Relaxed structures: InGa2AlO6

A uniaxial stress strained InGa2AlO6 along [11-20]. Positive strain is tensile. Indices refer to the conventional cell of the ordered crystal (R3). The atoms and the rest of the lattice relaxed, so that the only stress is the imposed one.

InGa2AlO6 (R3), -1% uniaxial strain along [11-20], relaxed in PBEsol (VASP):
10
Lattice="-2.5047 -1.4774 4.54 2.5136 -1.4777 4.5448 0.0042 2.9307 4.5345" pbc="T T T"
Al 0 0.001 2.07
In -0.002 -0.015 4.996
O -0.906 -1.757 5.688
O 1.95 0.058 5.697
O -1.024 1.662 5.684
O 0.983 -1.435 7.864
O -1.693 -0.162 7.856
O 0.733 1.558 7.86
Ga 0.011 -0.007 8.756
Ga 0.014 -0.026 11.625

InGa2AlO6 (R3), -2% uniaxial strain along [11-20], relaxed in PBEsol (VASP):
10
Lattice="-2.475 -1.4912 4.5513 2.4926 -1.4918 4.5607 0.0082 2.9357 4.5408" pbc="T T T"
Al 0 0.003 2.078
In -0.004 -0.029 5.005
O -0.89 -1.777 5.702
O 1.937 0.047 5.717
O -1.005 1.66 5.693
O 0.978 -1.455 7.887
O -1.668 -0.175 7.871
O 0.733 1.554 7.879
Ga 0.021 -0.013 8.779
Ga 0.027 -0.052 11.651

InGa2AlO6 (R3), -3% uniaxial strain along [11-20], relaxed in PBEsol (VASP):
10
Lattice="-2.445 -1.5047 4.5628 2.4718 -1.5058 4.5769 0.0125 2.9415 4.5476" pbc="T T T"
Al 0.001 0.005 2.086
In -0.006 -0.043 5.015
O -0.874 -1.796 5.716
O 1.925 0.036 5.737
O -0.985 1.659 5.703
O 0.972 -1.473 7.911
O -1.642 -0.188 7.887
O 0.732 1.551 7.9
Ga 0.031 -0.019 8.804
Ga 0.042 -0.076 11.678

InGa2AlO6 (R3), -3% uniaxial strain along [11-20], other dimensions held, relaxed in PBEsol (VASP):
10
Lattice="-2.4584 -1.4633 4.5289 2.4584 -1.4633 4.5289 0 2.9266 4.5289" pbc="T T T"
Al -0.002 0.008 2.074
In -0.015 -0.012 4.986
O -0.899 -1.746 5.666
O 1.916 0.067 5.678
O -1.004 1.672 5.67
O 0.95 -1.412 7.837
O -1.666 -0.149 7.835
O 0.709 1.568 7.845
Ga 0.005 0.015 8.744
Ga 0.006 -0.01 11.599
